Tetragonal Zr2Sb2S from first principles

Zr2Sb2S was built from Hf2N2O (C2/m) by replacing O by S, then replacing Hf by Zr, then replacing N by Sb.

We optimised the atoms and lattice with plane-wave r2SCAN in our DFT code, keeping the symmetry. For comparison we relaxed it with PBEsol (our DFT code) and the machine-learned potential PET-MAD-S 1.6.

Computing times, on virtual CPUs of a shared AMD EPYC server
Method | k-points | One run
r2SCAN (our DFT code) | 9×9×9 | 49 s on 1 CPU
r2SCAN (VASP) | 9×9×9 | not given
PBEsol (our DFT code) | 9×9×9 | 34 s on 1 CPU
mTASK (VASP) | 9×9×9 | not given
rSCAN (VASP) | 9×9×9 | not given
HSE06 (our DFT code) | 5×5×5 | 39 s on 2 CPUs
HSE12 (our DFT code) | 5×5×5 | 68 s on 2 CPUs
PET-MAD-S 1.6 | n/a | under 1 s on 1 CPU
One run is the wall time to compute the 5-atom cell from scratch, at fixed geometry with those k-points, plus any analysis of its bands, orbitals and charges, which differs between methods.

The cell's proportions changed by 54% as it relaxed. A machine-learned potential finds that this structure, once disturbed, distorts and gains at least 50 meV per atom. The formation energy's elemental references include the S8 molecule. The density of states is a broadened average over interpolated bands, and can be 20% or more from the value at the Fermi level itself.

The crystal is tetragonal, I4/mmm (No. 139), with a = 5.571 Å, c = 12.169 Å. Its sites are Sb 4d (0, 1/2, 1/4); S 2a (0, 0, 0); Zr 4e (0, 0, 0.1946).

Property | Method and value
Formation energy (eV/atom) | r2SCAN gives −0.650, PBEsol gives −0.456, PET-MAD-S 1.6 gives −0.632
Volume per atom (Å³) | r2SCAN gives 37.77, PBEsol gives 35.78, PET-MAD-S 1.6 gives 39.46
Density of states at E_F (states/eV per atom) | r2SCAN gives 0.23, PBEsol gives 0.31

It has no band gap in r2SCAN, and the states at the Fermi level are mainly Sb p and Zr d.

At 0 K, PET-MAD-S 1.6 finds it unstable against strain.